Computed properties of SnGeBi4S8 (C2/m)

This crystal was derived from SnGeBi4Te8 (C2/m; itself made from GeBi2Te4 by substitution) by replacing Te by S.

How was it computed?
We optimised the atoms and lattice with plane-wave rVV10 in our DFT code, keeping the symmetry. We then ran the hybrid PBE0 (VASP) and GLLB-SC (GPAW) on the result.

Computing times, on virtual CPUs of a shared Intel Xeon (Granite Rapids) server
Method | k-points | One run
rVV10 (our DFT code) | 6×4×6 | 2.3 min on 2 CPUs
GLLB-SC (GPAW) | 6×4×6 | not given
PBE0 (VASP) | 3×2×3 | not given
One run is the wall time to compute the 14-atom cell from scratch, at fixed geometry with those k-points, plus any analysis of its bands, orbitals and charges, which differs between methods.

The PBE0 k-mesh misses a band edge, which was reached by a step of 0.10 eV along the rVV10 bands. Spin-orbit coupling is left out of the properties listed below, though the crystal holds Bi. The formation energy's elemental references include the S8 molecule. The geometry comes from the rVV10 functional, which tends to make lattice constants too large, by up to about 3%.

Where are the atoms?
The crystal is monoclinic, C2/m (No. 12), with a = 25.289 Å, b = 4.072 Å, c = 7.070 Å, β = 95.4°. Its sites are Ge 2a (0, 0, 0); Sn 2d (0, 1/2, 1/2); S 4i (0.1985, 0, 0.062), 4i (0.3021, 0, 0.430), 4i (0.4365, 0, 0.135), 4i (0.0653, 0, 0.344); Bi 4i (0.6404, 0, 0.211), 4i (0.1407, 0, 0.716).

What is known of its stability?
At 0 K, rVV10 finds it unstable, with imaginary vibration at the zone centre (down to 58i cm⁻¹).

What does the calculation predict?
Property | Method and value
Band gap (eV) | rVV10 gives 0.55, PBE0 gives 1.66, GLLB-SC gives 1.28
Formation energy (eV/atom) | rVV10 gives −0.489
Volume per atom (Å³) | rVV10 gives 25.88
Bulk modulus (GPa) | rVV10 gives 41

In rVV10 the gap is nearly direct; the valence edge is mainly S p; the conduction edge is mainly Bi p and S s. Local-orbital vdW-DF-C09 in the program SIESTA disagrees on the formation energy, giving −0.630 eV/atom.